Ga3In4As4Sb3 (R3m)

Ga3In4As4Sb3 was modelled from Ga3Al4As4Sb3 (R3m; itself made from AlAs by substitution) by replacing Al by In.

VASP relaxed the cell in r2SCAN, with PBE PAW potentials (Ga_d, As, In_d, Sb), a 520 eV cutoff, Gaussian smearing of 0.1 eV. That geometry also served for the hybrid HSE06 (VASP). A copy was also relaxed with PBEsol (VASP) and the machine-learned potential MACE-MPA-0.

Computing times, on virtual CPUs of a shared Intel Xeon server
Method | k-points | One run
r2SCAN (VASP) | 7×7×7 | 3 min on 16 CPUs
PBEsol (VASP) | 7×7×7 | 2.3 min on 12 CPUs
HSE06 (VASP) | 4×4×4 | 90 min on 16 CPUs
MACE-MPA-0 | n/a | under 1 s on 1 CPU
One run is the wall time to compute the 14-atom cell from scratch, at fixed geometry with those k-points, plus any analysis of its bands, orbitals and charges, which differs between methods.

Spin-orbit coupling is left out of the properties listed below, though the crystal holds Sb.

Method | Band gap (eV) | Formation energy (eV/atom) | Volume per atom (Å³) | Bulk modulus (GPa)
r2SCAN | 0.09 | −0.328 | 28.66 | n/a
HSE06 | 0.41 | n/a | n/a | n/a
PBEsol | 0.00 | −0.168 | 28.39 | n/a
MACE-MPA-0 | n/a | −0.213 | 29.73 | 48

The r2SCAN gap is so narrow that the bands may be crossed or inverted.

At 0 K, MACE-MPA-0 finds no imaginary vibration in a supercell of 56 atoms.

The crystal is trigonal (R3m). Its primitive cell in POSCAR format:
Ga3In4As4Sb3
1.0
2.1644 3.7489 0
-2.1644 3.7489 0
0 -2.4993 24.7223
In Ga As Sb
4 3 4 3
Direct
0.2847 0.2847 0.854
0.8561 0.8561 0.5682
0.4274 0.4274 0.2823
0.7131 0.7131 0.1394
0.0015 0.0015 0.0046
0.573 0.573 0.719
0.1443 0.1443 0.433
0.6061 0.6061 0.8183
0.1775 0.1775 0.5324
0.7488 0.7488 0.2464
0.0346 0.0346 0.1039
0.3229 0.3229 0.9686
0.8943 0.8943 0.683
0.4657 0.4657 0.3971

Ga has 1 As at 2.45 to 2.46 and 3 Sb at 2.65 Å.